TbInAs (P-6m2)

The starting structure is that of TbSi2 (P6/mmm), with Si replaced by equal parts of In and As in one ordered arrangement.

How was it computed?
VASP relaxed the cell in PBEsol, with PBE PAW potentials (As, In_d, Tb), a 500 eV cutoff, Gaussian smearing of 0.1 eV. A copy was also relaxed with the machine-learned potential MACE-MPA-0.

Computing times, on virtual CPUs of a shared Intel Xeon server
Method | k-points | One run
PBEsol (VASP) | 9×9×9 | 7.1 min on 2 CPUs
MACE-MPA-0 | n/a | under 1 s on 1 CPU
One run is the wall time to compute the 3-atom cell from scratch, at fixed geometry with those k-points, plus any analysis of its bands, orbitals and charges, which differs between methods.

A machine-learned potential finds that this structure, once disturbed, distorts and gains at least 208 meV per atom. PBEsol: Without U the 4f levels lie too near the Fermi level. The Fermi velocity is from interpolated bands, which at times puts it 10 to 20% too low. The density of states is a broadened average over interpolated bands, and can be 20% or more from the value at the Fermi level itself. The spins were started parallel, and another order may lie lower.

What does the calculation predict?
Formation energy (eV/atom): PBEsol gives −0.524, MACE-MPA-0 gives −0.481
Spin moment per atom (μB): PBEsol gives 1.91
Volume per atom (Å³): PBEsol gives 23.91, MACE-MPA-0 gives 24.23
Density of states at E_F (states/eV per atom): PBEsol gives 3.05
Mean Fermi velocity (10⁵ m/s): PBEsol gives 1.0

It has no band gap in PBEsol, and the states at the Fermi level are mainly Tb f. All-electron PBEsol in the program FLEUR disagrees on the density of states at E_F, giving 5.22 states/eV per atom.

What is known of its stability?
At 0 K, MACE-MPA-0 finds it unstable against strain.

Where are the atoms?
data_TbInAs
_symmetry_space_group_name_H-M 'P-6m2'
_symmetry_Int_Tables_number 187
_cell_length_a 4.674
_cell_length_b 4.674
_cell_length_c 3.791
_cell_angle_alpha 90
_cell_angle_beta 90
_cell_angle_gamma 120
loop_
_atom_site_label
_atom_site_fract_x
_atom_site_fract_y
_atom_site_fract_z
As1 0 0 0.5
In1 0.3333 0.6667 0.5
Tb1 0.6667 0.3333 0